Relaxed structures: Y3Te2S2

In Y3Te2S2, every Y atom was replaced by Sc, Mo, In or Sb. Each began in the structure of Y3Te2S2, and the atoms and the lattice relaxed within its symmetry.

Y3Te2S2 (C2/m), relaxed in PBEsol (GPAW):
{"group": "C2/m", "cell": {"a": 14.713, "b": 4.13, "c": 6.985, "beta": 109.55}, "sites": [["S", "4i", 0.144, 0, 0.8436], ["Te", "4i", 0.1153, 0.5, 0.3117], ["Y", "2a", 0, 0, 0], ["Y", "4i", 0.2403, 0.5, 0.7621]]}

Sc3Te2S2 (C2/m), relaxed in PBEsol (GPAW):
{"group": "C2/m", "cell": {"a": 13.815, "b": 3.904, "c": 6.586, "beta": 109.73}, "sites": [["S", "4i", 0.1419, 0, 0.8349], ["Sc", "2a", 0, 0, 0], ["Sc", "4i", 0.2447, 0.5, 0.7721], ["Te", "4i", 0.1126, 0.5, 0.3188]]}

In3Te2S2 (C2/m), relaxed in PBEsol (GPAW):
{"group": "C2/m", "cell": {"a": 15.167, "b": 4.009, "c": 6.991, "beta": 114.74}, "sites": [["In", "2a", 0, 0, 0], ["In", "4i", 0.2328, 0.5, 0.7684], ["S", "4i", 0.141, 0, 0.8355], ["Te", "4i", 0.1301, 0.5, 0.3003]]}

In3Te2S2 (C2/m), held on the lattice of Y3Te2S2, relaxed in PBEsol (GPAW):
{"group": "C2/m", "cell": {"a": 14.713, "b": 4.13, "c": 6.985, "beta": 109.55}, "sites": [["In", "2a", 0, 0, 0], ["In", "4i", 0.2395, 0.5, 0.768], ["S", "4i", 0.1481, 0, 0.8468], ["Te", "4i", 0.1232, 0.5, 0.307]]}
